Relaxed structures: GeSi7

In GeSi7, every Ge atom was replaced by C or Sn. Each began in the structure of GeSi7, and the atoms and the lattice relaxed within its symmetry.

GeSi7 (R-3m), relaxed in r2SCAN (VASP):
{"group": "R-3m", "cell": {"a": 3.866, "c": 75.752}, "sites": [["Ge", "6c", 0, 0, 0.1725], ["Si", "6c", 0, 0, 0.0465], ["Si", "6c", 0, 0, 0.0776], ["Si", "6c", 0, 0, 0.2041], ["Si", "6c", 0, 0, 0.2971], ["Si", "6c", 0, 0, 0.3282], ["Si", "6c", 0, 0, 0.4212], ["Si", "6c", 0, 0, 0.4523]]}

GeSi7 (R-3m), relaxed in PBEsol (VASP):
{"group": "R-3m", "cell": {"a": 3.863, "c": 75.692}, "sites": [["Ge", "6c", 0, 0, 0.1725], ["Si", "6c", 0, 0, 0.0465], ["Si", "6c", 0, 0, 0.0776], ["Si", "6c", 0, 0, 0.2041], ["Si", "6c", 0, 0, 0.2971], ["Si", "6c", 0, 0, 0.3282], ["Si", "6c", 0, 0, 0.4212], ["Si", "6c", 0, 0, 0.4523]]}

GeSi7 (R-3m), relaxed in WC (SIESTA):
{"group": "R-3m", "cell": {"a": 3.885, "c": 76.132}, "sites": [["Ge", "6c", 0, 0, 0.1726], ["Si", "6c", 0, 0, 0.0465], ["Si", "6c", 0, 0, 0.0775], ["Si", "6c", 0, 0, 0.2043], ["Si", "6c", 0, 0, 0.2971], ["Si", "6c", 0, 0, 0.3282], ["Si", "6c", 0, 0, 0.4211], ["Si", "6c", 0, 0, 0.4522]]}

CSi7 (R-3m), unstable to distortion according to a learned potential, relaxed in r2SCAN (VASP):
{"group": "R-3m", "cell": {"a": 3.762, "c": 72.253}, "sites": [["C", "6c", 0, 0, 0.1699], ["Si", "6c", 0, 0, 0.0496], ["Si", "6c", 0, 0, 0.0821], ["Si", "6c", 0, 0, 0.1958], ["Si", "6c", 0, 0, 0.2951], ["Si", "6c", 0, 0, 0.3277], ["Si", "6c", 0, 0, 0.4269], ["Si", "6c", 0, 0, 0.4594]]}

CSi7 (R-3m), unstable to distortion according to a learned potential, relaxed in PBEsol (VASP):
{"group": "R-3m", "cell": {"a": 3.751, "c": 72.317}, "sites": [["C", "6c", 0, 0, 0.1697], ["Si", "6c", 0, 0, 0.0497], ["Si", "6c", 0, 0, 0.0822], ["Si", "6c", 0, 0, 0.1955], ["Si", "6c", 0, 0, 0.2951], ["Si", "6c", 0, 0, 0.3276], ["Si", "6c", 0, 0, 0.427], ["Si", "6c", 0, 0, 0.4595]]}

CSi7 (R-3m), unstable to distortion according to a learned potential, relaxed in WC (SIESTA):
{"group": "R-3m", "cell": {"a": 3.769, "c": 72.694}, "sites": [["C", "6c", 0, 0, 0.1697], ["Si", "6c", 0, 0, 0.0497], ["Si", "6c", 0, 0, 0.0821], ["Si", "6c", 0, 0, 0.1956], ["Si", "6c", 0, 0, 0.2951], ["Si", "6c", 0, 0, 0.3276], ["Si", "6c", 0, 0, 0.427], ["Si", "6c", 0, 0, 0.4594]]}

SnSi7 (R-3m), unstable to distortion according to a learned potential, relaxed in r2SCAN (VASP):
{"group": "R-3m", "cell": {"a": 3.883, "c": 78.9}, "sites": [["Si", "6c", 0, 0, 0.0445], ["Si", "6c", 0, 0, 0.0744], ["Si", "6c", 0, 0, 0.2098], ["Si", "6c", 0, 0, 0.2986], ["Si", "6c", 0, 0, 0.3285], ["Si", "6c", 0, 0, 0.4174], ["Si", "6c", 0, 0, 0.4474], ["Sn", "6c", 0, 0, 0.1769]]}

SnSi7 (R-3m), unstable to distortion according to a learned potential, relaxed in PBEsol (VASP):
{"group": "R-3m", "cell": {"a": 3.872, "c": 78.912}, "sites": [["Si", "6c", 0, 0, 0.0444], ["Si", "6c", 0, 0, 0.0743], ["Si", "6c", 0, 0, 0.2099], ["Si", "6c", 0, 0, 0.2986], ["Si", "6c", 0, 0, 0.3285], ["Si", "6c", 0, 0, 0.4174], ["Si", "6c", 0, 0, 0.4473], ["Sn", "6c", 0, 0, 0.177]]}

SnSi7 (R-3m), unstable to distortion according to a learned potential, relaxed in WC (SIESTA):
{"group": "R-3m", "cell": {"a": 3.896, "c": 79.299}, "sites": [["Si", "6c", 0, 0, 0.0444], ["Si", "6c", 0, 0, 0.0743], ["Si", "6c", 0, 0, 0.2099], ["Si", "6c", 0, 0, 0.2986], ["Si", "6c", 0, 0, 0.3285], ["Si", "6c", 0, 0, 0.4174], ["Si", "6c", 0, 0, 0.4473], ["Sn", "6c", 0, 0, 0.177]]}

SnSi7 (R-3m), held on the lattice of GeSi7, relaxed in r2SCAN (VASP):
{"group": "R-3m", "cell": {"a": 3.866, "c": 75.752}, "sites": [["Si", "6c", 0, 0, 0.0445], ["Si", "6c", 0, 0, 0.075], ["Si", "6c", 0, 0, 0.2095], ["Si", "6c", 0, 0, 0.2982], ["Si", "6c", 0, 0, 0.3286], ["Si", "6c", 0, 0, 0.4176], ["Si", "6c", 0, 0, 0.448], ["Sn", "6c", 0, 0, 0.1764]]}

SnSi7 (R-3m), held on the lattice of GeSi7, relaxed in PBEsol (VASP):
{"group": "R-3m", "cell": {"a": 3.864, "c": 75.666}, "sites": [["Si", "6c", 0, 0, 0.0444], ["Si", "6c", 0, 0, 0.0748], ["Si", "6c", 0, 0, 0.2101], ["Si", "6c", 0, 0, 0.2982], ["Si", "6c", 0, 0, 0.3287], ["Si", "6c", 0, 0, 0.4172], ["Si", "6c", 0, 0, 0.4477], ["Sn", "6c", 0, 0, 0.1768]]}

SnSi7 (R-3m), held on the lattice of GeSi7, relaxed in WC (SIESTA):
{"group": "R-3m", "cell": {"a": 3.885, "c": 76.116}, "sites": [["Si", "6c", 0, 0, 0.0444], ["Si", "6c", 0, 0, 0.0749], ["Si", "6c", 0, 0, 0.21], ["Si", "6c", 0, 0, 0.2982], ["Si", "6c", 0, 0, 0.3287], ["Si", "6c", 0, 0, 0.4173], ["Si", "6c", 0, 0, 0.4478], ["Sn", "6c", 0, 0, 0.1767]]}
